Relaxed structures: Pb2SnS2Se

One point defect at a time was put into Pb2SnS2Se: Sn-on-Se antisite (next to 3 Pb and 3 Sn); Sn interstitial. The perfect cell has 36 atoms. Its lattice was held, and the atoms relaxed.

Pb2SnS2Se (P1), relaxed in HSE06:
36
Lattice="-3.9813 -3.0015 -8.1348 2.7572 6.0029 -8.1862 6.7385 -9.0044 -0.0514" pbc="T T T"
Pb 2.829 -3.002 -15.092
Pb 0.086 -0.013 -13.715
S 0.227 3.065 -13.465
Pb 4.201 -5.959 -12.286
S 3.972 -3.011 -12.183
Sn 1.508 -2.963 -11.107
Sn 1.508 3.04 -11.107
Se 1.489 -6.021 -10.817
Se 1.489 -0.018 -10.817
Pb 5.38 -2.984 -9.601
Pb -1.359 0.018 -9.55
S 5.303 -5.974 -9.45
S -1.435 -2.973 -9.398
S 5.303 0.029 -9.45
Sn 2.874 -5.904 -8.302
Sn -3.864 -2.903 -8.251
Sn 2.874 0.099 -8.302
S 2.804 -9.279 -8.136
S 2.804 -3.276 -8.136
S 2.804 2.727 -8.136
Pb 6.811 -6.003 -6.957
Pb 0.072 -3.002 -6.906
Se 6.702 -2.979 -6.776
Se -0.037 -5.98 -6.724
Se -0.037 0.023 -6.724
Pb 4.067 -9.017 -5.58
Pb 4.067 -3.014 -5.58
S 4.208 -5.939 -5.33
S 4.208 0.064 -5.33
Pb 1.444 -5.959 -4.099
Pb 1.444 0.044 -4.099
S 7.954 -6.012 -4.048
S 1.215 -3.011 -3.997
Sn 5.49 -5.964 -2.972
Se 5.47 -9.022 -2.682
Pb 2.623 -2.984 -1.415

Pb2SnS2Se (P1), relaxed in PBEsol:
36
Lattice="-3.9745 -2.9616 -7.9577 2.6561 5.9231 -7.9609 6.6306 -8.8847 -0.0032" pbc="T T T"
Pb 2.681 -2.953 -14.639
Pb -0.035 0.031 -13.317
S 0.062 2.957 -13.212
Pb 4.069 -5.894 -11.93
S 3.852 -2.967 -11.892
Sn 1.368 -2.95 -10.694
Sn 1.368 2.973 -10.694
Se 1.359 -5.966 -10.556
Se 1.359 -0.043 -10.556
Pb 5.242 -2.929 -9.319
Pb -1.388 0.033 -9.316
S 5.242 -5.907 -9.235
S -1.389 -2.946 -9.232
S 5.242 0.016 -9.235
S 2.642 -9.045 -7.98
Sn 2.773 -5.839 -7.981
S 2.642 -3.122 -7.98
Sn -3.858 -2.878 -7.978
Sn 2.773 0.084 -7.981
S 2.642 2.801 -7.98
Pb 6.656 -5.914 -6.682
Pb 0.025 -2.953 -6.678
Se -0.018 -5.923 -6.613
Se 6.612 -2.961 -6.616
Se -0.018 0 -6.613
Pb 3.939 -8.853 -5.359
Pb 3.939 -2.93 -5.359
S 4.036 -5.927 -5.254
S 4.036 -0.004 -5.254
Pb 1.413 -5.894 -3.969
Pb 1.413 0.029 -3.969
S 7.827 -5.929 -3.934
S 1.196 -2.967 -3.931
Sn 5.342 -5.912 -2.737
Se 5.334 -8.928 -2.598
Pb 2.586 -2.929 -1.358

A neutral Sn-on-Se antisite (next to 3 Pb and 3 Sn) in Pb2SnS2Se (P1), 36-atom cell, relaxed in HSE06:
36
Lattice="-3.9813 -3.0015 -8.1348 2.7572 6.0029 -8.1862 6.7385 -9.0044 -0.0514" pbc="T T T"
Pb 2.819 -2.987 -15.087
Pb 0.113 -0.031 -13.721
S 0.358 2.967 -13.527
Pb 4.102 -5.92 -12.235
S 3.944 -2.97 -12.178
Sn 1.528 2.881 -11.147
Sn 1.663 -2.961 -10.934
Se 1.409 -0.038 -10.871
Sn 1.314 -6.108 -10.82
Pb 5.418 -2.906 -9.56
S 5.343 -5.978 -9.538
Pb -1.348 0.027 -9.516
S -1.425 -2.936 -9.379
S 5.243 0.032 -9.399
S 2.734 -3.21 -8.508
Sn 2.931 -5.838 -8.378
Sn -3.832 -2.837 -8.207
S 2.823 -9.241 -8.054
Sn 2.88 0.059 -8.093
S 2.64 2.66 -8.076
Pb 6.828 -6.029 -7.026
Pb 0.047 -3.012 -6.858
Se 6.685 -2.996 -6.815
Se -0.008 -6.001 -6.72
Se -0.074 0 -6.686
Pb 4.067 -9.055 -5.532
Pb 4.119 -2.998 -5.528
S 4.108 -0.004 -5.512
S 4.189 -6.067 -5.238
S 7.986 -6.053 -4.107
Pb 1.483 -5.958 -4.056
Pb 1.538 0.013 -4.111
S 1.185 -3.041 -3.968
Sn 5.612 -5.967 -3.162
Se 5.517 -8.601 -2.629
Pb 2.564 -2.952 -1.339

A neutral Sn-on-Se antisite (next to 3 Pb and 3 Sn) in Pb2SnS2Se (P1), 36-atom cell, relaxed in PBEsol:
36
Lattice="-3.9745 -2.9616 -7.9577 2.6561 5.9231 -7.9609 6.6306 -8.8847 -0.0032" pbc="T T T"
Pb 2.681 -2.949 -14.658
Pb -0.023 0.006 -13.345
S 0.149 2.944 -13.203
Pb 4.029 -5.899 -11.924
S 3.833 -2.927 -11.884
Sn 1.382 2.965 -10.701
Sn 1.451 -2.932 -10.647
Se 1.31 -0.061 -10.589
Sn 1.285 -5.946 -10.534
S 5.265 -5.893 -9.271
Pb 5.263 -2.9 -9.318
Pb -1.414 0.037 -9.296
S -1.371 -2.913 -9.227
S 5.206 0.016 -9.214
S 2.588 -3.071 -8.17
Sn 2.79 -5.747 -8.04
S 2.528 2.73 -7.96
S 2.659 -9.091 -7.933
Sn -3.827 -2.869 -7.948
Sn 2.772 0.06 -7.921
Pb 6.635 -5.935 -6.715
Pb 0.02 -2.957 -6.656
Se -0.011 -5.923 -6.599
Se 6.621 -2.969 -6.636
Se -0.049 -0.009 -6.588
Pb 3.936 -8.912 -5.354
Pb 3.981 -2.985 -5.352
S 4.026 -0.005 -5.322
S 4.067 -5.991 -5.112
Pb 1.467 0 -3.975
S 7.825 -5.959 -3.95
Pb 1.418 -5.887 -3.944
S 1.169 -2.961 -3.9
Sn 5.395 -5.923 -2.859
Se 5.371 -8.791 -2.573
Pb 2.535 -2.891 -1.312

A neutral Sn-on-Se antisite (next to 3 Pb and 3 Sn) in Pb2SnS2Se (P1), 36-atom cell, relaxed in r2SCAN:
36
Lattice="-4.0333 -3.0005 -8.111 2.7095 6.001 -8.1213 6.7427 -9.0015 -0.0103" pbc="T T T"
Pb 2.738 -2.984 -14.981
Pb 0.011 -0.029 -13.621
S 0.27 2.973 -13.406
Pb 4.054 -5.949 -12.169
S 3.871 -2.952 -12.108
Sn 1.458 2.905 -11.045
Sn 1.578 -2.967 -10.876
Sn 1.269 -6.056 -10.755
Se 1.357 -0.038 -10.769
S 5.297 -5.966 -9.471
Pb 5.371 -2.914 -9.488
Pb -1.406 0.036 -9.471
S -1.468 -2.93 -9.366
S 5.206 0.035 -9.342
S 2.667 -3.212 -8.42
Sn 2.865 -5.837 -8.31
Sn -3.89 -2.862 -8.184
S 2.768 -9.257 -7.988
Sn 2.843 0.051 -8.035
S 2.601 2.648 -7.996
Pb 6.776 -6.027 -6.932
Pb 0.028 -3.007 -6.829
Se 6.65 -2.996 -6.759
Se -0.059 -5.994 -6.691
Se -0.118 -0.001 -6.668
Pb 4.026 -9.061 -5.462
Pb 4.071 -3.022 -5.463
S 4.101 0.004 -5.414
S 4.166 -6.065 -5.164
Pb 1.514 0.006 -4.079
Pb 1.461 -5.963 -4.032
S 7.951 -6.033 -4.039
S 1.167 -3.015 -3.96
Sn 5.569 -5.955 -3.055
Se 5.504 -8.651 -2.573
Pb 2.567 -2.935 -1.327

A neutral Sn interstitial in Pb2SnS2Se (P1), 36-atom cell, relaxed in HSE06:
37
Lattice="-3.9813 -3.0015 -8.1348 2.7572 6.0029 -8.1862 6.7385 -9.0044 -0.0514" pbc="T T T"
Pb 2.703 -2.958 -14.83
S -0.17 3.152 -14.235
Pb 0.097 0.039 -13.444
Pb 4.122 -5.915 -12.214
S 3.967 -3.03 -12.049
Sn 1.972 2.83 -11.762
Se 1.482 -5.814 -11.084
Sn 1.587 -3.037 -10.874
Se 1.63 0.325 -10.711
Pb -1.309 0.106 -9.537
S 5.006 -6.17 -9.357
S -1.434 -3.098 -9.435
Pb 5.35 -3.019 -9.444
S 5.319 -0.142 -9.203
Sn 1.371 3.957 -9.228
S 2.668 -9.388 -8.621
Sn -3.724 -2.844 -8.377
S 2.742 -3.327 -8.315
Sn 2.72 -5.916 -8.147
Sn 2.925 0.019 -8.108
S 3.207 2.61 -7.984
Se -0.158 0.073 -6.784
Pb 6.535 -5.934 -6.725
Pb -0.203 -2.959 -6.693
Se 6.698 -2.885 -6.688
Se -0.044 -5.891 -6.313
Pb 3.907 -8.861 -5.726
S 3.94 -5.825 -5.716
Pb 4.044 -2.875 -5.541
S 4.161 0.166 -5.371
S 7.825 -6.062 -4.051
Pb 1.391 0.112 -4.072
Pb 1.595 -6.012 -3.887
S 1.729 -3.096 -3.631
Se 5.187 -8.785 -3.206
Sn 5.449 -6.054 -2.859
Pb 2.904 -3.028 -1.164

A neutral Sn interstitial in Pb2SnS2Se (P1), 36-atom cell, relaxed in PBEsol:
37
Lattice="-3.9745 -2.9616 -7.9577 2.6561 5.9231 -7.9609 6.6306 -8.8847 -0.0032" pbc="T T T"
Pb 2.634 -2.914 -14.521
S -0.271 3.151 -13.695
Pb -0.014 0.034 -13.152
Pb 4.018 -5.856 -11.895
S 3.865 -8.832 -11.846
S 3.863 -2.919 -11.829
Sn 1.602 2.441 -11.568
Se 1.344 -5.869 -10.581
Sn 1.365 -2.981 -10.578
Se 1.495 -0.032 -10.311
Pb -1.381 0.066 -9.272
S 5.074 -5.997 -9.176
S -1.392 -2.954 -9.189
Pb 5.17 -2.863 -9.237
S 5.312 -0.013 -9.16
Sn 1.059 3.867 -9.183
S 2.518 -8.985 -8.198
Sn 2.713 -11.6 -8.076
Sn 2.675 -5.847 -7.901
S 2.603 -3.176 -7.937
Sn 2.806 -0.063 -7.78
S 2.878 2.551 -7.721
Pb -0.039 -2.941 -6.676
Se 6.608 -2.872 -6.563
Se -0.002 0.037 -6.597
Se 0.006 -5.881 -6.466
Pb 6.549 -5.889 -6.405
Pb 3.82 -8.79 -5.492
S 3.952 -5.781 -5.367
Pb 3.962 -2.879 -5.32
S 4.073 0.112 -5.092
Pb 1.487 -5.952 -3.875
Pb 1.382 0.061 -3.908
S 1.452 -2.898 -3.804
Se 5.149 -8.695 -2.969
Sn 5.261 -5.842 -2.673
Pb 2.638 -2.927 -1.221

A neutral Sn interstitial in Pb2SnS2Se (P1), 36-atom cell, relaxed in r2SCAN:
37
Lattice="-4.0333 -3.0005 -8.111 2.7095 6.001 -8.1213 6.7427 -9.0015 -0.0103" pbc="T T T"
Pb 2.662 -2.955 -14.762
S -0.267 3.153 -14.135
Pb 0.005 0.051 -13.344
Pb 4.073 -5.93 -12.132
S 3.893 -3.026 -11.973
Sn 1.872 2.814 -11.693
Se 1.399 -5.811 -10.992
Sn 1.513 -3.031 -10.788
Se 1.564 0.309 -10.609
Pb -1.337 0.106 -9.495
S -1.483 -3.085 -9.397
Pb 5.31 -3.012 -9.378
S 4.985 -6.158 -9.311
Sn 1.31 3.951 -9.163
S 5.278 -0.126 -9.138
S 2.585 -9.362 -8.53
Sn -3.8 -2.836 -8.34
S 2.653 -3.341 -8.231
Sn 2.686 -5.936 -8.089
Sn 2.876 0.002 -8.014
S 3.119 2.591 -7.877
Se -0.185 0.072 -6.752
Pb -0.197 -2.964 -6.69
Pb 6.534 -5.939 -6.619
Se 6.667 -2.873 -6.625
Se -0.077 -5.896 -6.303
Pb 3.867 -8.859 -5.664
S 3.913 -5.817 -5.653
Pb 4.009 -2.867 -5.485
S 4.111 0.171 -5.286
S 7.816 -6.054 -3.981
Pb 1.407 0.086 -4.037
Pb 1.579 -6.025 -3.871
S 1.684 -3.083 -3.627
Se 5.137 -8.768 -3.136
Sn 5.424 -6.032 -2.793
Pb 2.882 -3.025 -1.146
